Crystal record: Cd5HgSSe5 (R3)

The starting structure is that of CdSe (P6_3mc), with 1/6 of the Se replaced by S and 1/6 of the Cd replaced by Hg in one ordered arrangement.

VASP relaxed the cell in HSE06, with PBE PAW potentials (S, Se, Cd, Hg), a 450 eV cutoff, Gaussian smearing of 0.02 eV, 25% exact exchange screened at 0.2 1/Å, and energies, forces and stresses corrected to twice the k-points along each axis by r2SCAN's change. A copy was also relaxed with r2SCAN (VASP).

Computing times, on virtual CPUs of a shared AMD EPYC server
Method | k-points | One run
HSE06 (VASP) | 3×3×3 | not given
r2SCAN (VASP) | 4×4×4 | not given
GLLB-SC (GPAW) | 4×4×4 | 4.3 min on 2 CPUs
MS1 (VASP) | 4×4×4 | not given
M05-2X (VASP) | 2×2×2 | not given
One run is the wall time to compute the 12-atom cell from scratch, at fixed geometry with those k-points, plus any analysis of its bands, orbitals and charges, which differs between methods. Semilocal runs correct the energies, forces and stresses of HSE06 (VASP) for a coarse k-mesh, and a single run's time leaves them out.

Spin-orbit coupling is left out of the properties listed below, though the crystal holds Hg. The formation energy's elemental references include the S8 molecule. The HSE06 k-mesh is coarse, which can put its gap about 0.05 eV off.

The crystal is trigonal (R3). Its primitive cell in extended XYZ format, in Å:
12
Lattice="3.7426 2.1608 7.0552 -3.7426 2.1608 7.0552 0 -4.3216 7.0552" pbc="T T T"
S 0 0 7.939
Se 1.23 -2.151 11.47
Se 0 0 15.013
Se 1.248 2.141 11.47
Se 0 0 0.813
Se -2.478 0.011 11.47
Cd 0 0 10.511
Cd 1.229 -2.082 7.083
Cd 0 0 17.679
Cd 1.189 2.105 7.083
Cd -2.417 -0.023 7.083
Hg 0 0 3.47

Property | Method and value
Band gap (eV) | HSE06 gives 1.31, r2SCAN gives 0.82
Formation energy (eV/atom) | HSE06 gives −0.674, r2SCAN gives −0.669
Volume per atom (Å³) | HSE06 gives 28.53, r2SCAN gives 28.44

In HSE06 the gap is direct; the valence edge is mainly Se p; the conduction edge is mainly Cd s and Se s. M05-2X typically makes a semiconductor's gap 2.1 eV too wide. The hybrid M05-2X in the program VASP disagrees on the band gap, giving 3.68 eV. Local-orbital PBEsol in the program GPAW disagrees on the band gap, giving 0.28 eV.

At 0 K, the machine-learned potential PET-MAD-S 1.6 finds no imaginary vibration at the zone centre.